Relaxed structures: LaYTe6

Biaxial strain was applied to LaYTe6 in the (001) plane. Positive strain is tensile. Indices refer to the conventional cell of the ordered crystal (Amm2). The atoms and the rest of the lattice relaxed, so that the only stress is the imposed one.

LaYTe6 (Amm2), -1% biaxial strain in the (001) plane, relaxed in PBE+D3(BJ) (VASP):
{"group": "Amm2", "cell": {"a": 4.286, "b": 4.284, "c": 25.811}, "sites": [["La", "2a", 0, 0, 0.1686], ["Te", "2a", 0, 0, 0.2974], ["Te", "2a", 0, 0, 0.5677], ["Te", "2a", 0, 0, 0.9291], ["Te", "2b", 0.5, 0, 0.0676], ["Te", "2b", 0.5, 0, 0.4288], ["Te", "2b", 0.5, 0, 0.7084], ["Y", "2b", 0.5, 0, 0.8325]]}

LaYTe6 (Amm2), -0.5% biaxial strain in the (001) plane, relaxed in PBE+D3(BJ) (VASP):
{"group": "Amm2", "cell": {"a": 4.308, "b": 4.306, "c": 25.745}, "sites": [["La", "2a", 0, 0, 0.8313], ["Te", "2a", 0, 0, 0.0711], ["Te", "2a", 0, 0, 0.4321], ["Te", "2a", 0, 0, 0.7025], ["Te", "2b", 0.5, 0, 0.2918], ["Te", "2b", 0.5, 0, 0.5714], ["Te", "2b", 0.5, 0, 0.9322], ["Y", "2b", 0.5, 0, 0.1677]]}

LaYTe6 (Amm2), +0.5% biaxial strain in the (001) plane, relaxed in PBE+D3(BJ) (VASP):
{"group": "Amm2", "cell": {"a": 4.351, "b": 4.349, "c": 25.594}, "sites": [["La", "2a", 0, 0, 0.169], ["Te", "2a", 0, 0, 0.2979], ["Te", "2a", 0, 0, 0.5683], ["Te", "2a", 0, 0, 0.9286], ["Te", "2b", 0.5, 0, 0.0681], ["Te", "2b", 0.5, 0, 0.4283], ["Te", "2b", 0.5, 0, 0.7077], ["Y", "2b", 0.5, 0, 0.8321]]}

LaYTe6 (Amm2), +1% biaxial strain in the (001) plane, relaxed in PBE+D3(BJ) (VASP):
{"group": "Amm2", "cell": {"a": 4.373, "b": 4.371, "c": 25.513}, "sites": [["La", "2a", 0, 0, 0.169], ["Te", "2a", 0, 0, 0.2981], ["Te", "2a", 0, 0, 0.5684], ["Te", "2a", 0, 0, 0.9285], ["Te", "2b", 0.5, 0, 0.0682], ["Te", "2b", 0.5, 0, 0.4282], ["Te", "2b", 0.5, 0, 0.7075], ["Y", "2b", 0.5, 0, 0.8321]]}

LaYTe6 (Amm2), +1% biaxial strain in the (001) plane, other dimensions held, relaxed in PBE+D3(BJ) (VASP):
{"group": "Amm2", "cell": {"a": 4.373, "b": 4.371, "c": 25.671}, "sites": [["La", "2a", 0, 0, 0.1693], ["Te", "2a", 0, 0, 0.2978], ["Te", "2a", 0, 0, 0.5689], ["Te", "2a", 0, 0, 0.928], ["Te", "2b", 0.5, 0, 0.0687], ["Te", "2b", 0.5, 0, 0.4278], ["Te", "2b", 0.5, 0, 0.7077], ["Y", "2b", 0.5, 0, 0.8319]]}
